Relaxed structures: BeZnS2

A uniaxial stress strained BeZnS2 along [100]. Positive strain is tensile. Indices refer to the conventional cell of the ordered crystal (P-4m2). On the cubic axes of the simpler crystal in which Be and Zn aren't told apart, [100] is of the type <110>. The atoms and the rest of the lattice relaxed, so that the only stress is the imposed one.

BeZnS2 (P-4m2), -0.5% uniaxial strain along [100], relaxed in PBEsol (Quantum ESPRESSO):
{"group": "Pmm2", "cell": {"a": 3.566, "b": 3.585, "c": 5.164}, "sites": [["Be", "1d", 0.5, 0.5, 0.4997], ["S", "1b", 0, 0.5, 0.7223], ["S", "1c", 0.5, 0, 0.2785], ["Zn", "1a", 0, 0, 0.9995]]}

BeZnS2 (P-4m2), -0.5% uniaxial strain along [100], relaxed in PBE (VASP):
{"group": "Pmm2", "cell": {"a": 3.61, "b": 3.628, "c": 5.239}, "sites": [["Be", "1d", 0.5, 0.5, 0.4998], ["S", "1b", 0, 0.5, 0.7208], ["S", "1c", 0.5, 0, 0.2799], ["Zn", "1a", 0, 0, 0.9995]]}

BeZnS2 (P-4m2), -0.5% uniaxial strain along [100], relaxed in r2SCAN (VASP):
{"group": "Pmm2", "cell": {"a": 3.592, "b": 3.611, "c": 5.199}, "sites": [["Be", "1d", 0.5, 0.5, 0.4998], ["S", "1b", 0, 0.5, 0.7232], ["S", "1c", 0.5, 0, 0.2775], ["Zn", "1a", 0, 0, 0.9995]]}

BeZnS2 (P-4m2), +0.5% uniaxial strain along [100], relaxed in PBEsol (Quantum ESPRESSO):
{"group": "Pmm2", "cell": {"a": 3.584, "b": 3.602, "c": 5.139}, "sites": [["Be", "1d", 0.5, 0.5, 0.4997], ["S", "1b", 0, 0.5, 0.7223], ["S", "1c", 0.5, 0, 0.2785], ["Zn", "1a", 0, 0, 0.9995]]}

BeZnS2 (P-4m2), +0.5% uniaxial strain along [100], relaxed in PBE (VASP):
{"group": "Pmm2", "cell": {"a": 3.628, "b": 3.646, "c": 5.214}, "sites": [["Be", "1d", 0.5, 0.5, 0.4998], ["S", "1b", 0, 0.5, 0.7208], ["S", "1c", 0.5, 0, 0.2799], ["Zn", "1a", 0, 0, 0.9995]]}

BeZnS2 (P-4m2), +0.5% uniaxial strain along [100], relaxed in r2SCAN (VASP):
{"group": "Pmm2", "cell": {"a": 3.61, "b": 3.628, "c": 5.174}, "sites": [["Be", "1d", 0.5, 0.5, 0.4998], ["S", "1b", 0, 0.5, 0.7232], ["S", "1c", 0.5, 0, 0.2775], ["Zn", "1a", 0, 0, 0.9995]]}

BeZnS2 (P-4m2), +1% uniaxial strain along [100], relaxed in PBEsol (Quantum ESPRESSO):
{"group": "Pmm2", "cell": {"a": 3.584, "b": 3.62, "c": 5.125}, "sites": [["Be", "1d", 0.5, 0.5, 0.4995], ["S", "1b", 0, 0.5, 0.7227], ["S", "1c", 0.5, 0, 0.2788], ["Zn", "1a", 0, 0, 0.999]]}

BeZnS2 (P-4m2), +1% uniaxial strain along [100], relaxed in PBE (VASP):
{"group": "Pmm2", "cell": {"a": 3.627, "b": 3.664, "c": 5.202}, "sites": [["Be", "1d", 0.5, 0.5, 0.4996], ["S", "1b", 0, 0.5, 0.7211], ["S", "1c", 0.5, 0, 0.2802], ["Zn", "1a", 0, 0, 0.9991]]}

BeZnS2 (P-4m2), +1% uniaxial strain along [100], relaxed in r2SCAN (VASP):
{"group": "Pmm2", "cell": {"a": 3.61, "b": 3.646, "c": 5.162}, "sites": [["Be", "1d", 0.5, 0.5, 0.4996], ["S", "1b", 0, 0.5, 0.7236], ["S", "1c", 0.5, 0, 0.2778], ["Zn", "1a", 0, 0, 0.999]]}

BeZnS2 (P-4m2), +1% uniaxial strain along [100], other dimensions held, relaxed in PBEsol (Quantum ESPRESSO):
{"group": "Pmm2", "cell": {"a": 3.584, "b": 3.62, "c": 5.151}, "sites": [["Be", "1d", 0.5, 0.5, 0.4995], ["S", "1b", 0, 0.5, 0.7228], ["S", "1c", 0.5, 0, 0.2787], ["Zn", "1a", 0, 0, 0.999]]}

BeZnS2 (P-4m2), +1% uniaxial strain along [100], other dimensions held, relaxed in PBE (VASP):
{"group": "Pmm2", "cell": {"a": 3.628, "b": 3.664, "c": 5.227}, "sites": [["Be", "1d", 0.5, 0.5, 0.4996], ["S", "1b", 0, 0.5, 0.7212], ["S", "1c", 0.5, 0, 0.28], ["Zn", "1a", 0, 0, 0.9991]]}

BeZnS2 (P-4m2), +1% uniaxial strain along [100], other dimensions held, relaxed in r2SCAN (VASP):
{"group": "Pmm2", "cell": {"a": 3.61, "b": 3.646, "c": 5.187}, "sites": [["Be", "1d", 0.5, 0.5, 0.4997], ["S", "1b", 0, 0.5, 0.7237], ["S", "1c", 0.5, 0, 0.2777], ["Zn", "1a", 0, 0, 0.999]]}
